Trigonal CuGe2HfO5 from first principles

This crystal was built from ZnGe2SnO5 (P3m1; itself made from Ge2Sb2Te5 by substitution) by replacing Sn by Hf, then replacing Zn by Cu.

How was it computed?
The geometry is from rVV10 (our DFT code, 420 eV cutoff) under symmetry constraints.

Computing times, on virtual CPUs of a shared Intel Xeon (Granite Rapids) server
Method | k-points | One run
rVV10 (our DFT code) | 10×10×2 | 1.7 min on 2 CPUs
LAK (VASP) | 10×10×2 | not given
One run is the wall time to compute the 9-atom cell from scratch, at fixed geometry with those k-points, plus any analysis of its bands, orbitals and charges, which differs between methods.

The density of states is a broadened average over interpolated bands, and can be 20% or more from the value at the Fermi level itself. rVV10 often misses the gap of magnetic compounds like this one. The spins were started parallel, and another order may lie lower. The geometry comes from the rVV10 functional, which tends to make lattice constants too large, by up to about 3%.

What does the calculation predict?
Property | rVV10
Formation energy (eV/atom) | −1.670
Spin moment per atom (μB) | 0.02
Volume per atom (Å³) | 14.95
Density of states at E_F (states/eV per atom) | 0.24

It has no band gap in rVV10, and the states at the Fermi level are mainly Cu d and O p.

Where are the atoms?
The crystal is trigonal (P3m1). Its primitive cell in JSON:
{"lattice_angstrom": [[3.2205, 0.0, 0.0], [-1.6102, 2.789, 0.0], [0.0, 0.0, 14.984]], "species": ["O", "O", "O", "O", "O", "Cu", "Ge", "Ge", "Hf"], "fractional": [[0.0, 0.0, 0.03], [0.6667, 0.3333, 0.7767], [0.3333, 0.6667, 0.2868], [0.3333, 0.6667, 0.5983], [0.6667, 0.3333, 0.4194], [0.0, 0.0, 0.6047], [0.3333, 0.6667, 0.8372], [0.6667, 0.3333, 0.0911], [0.0, 0.0, 0.3557]]}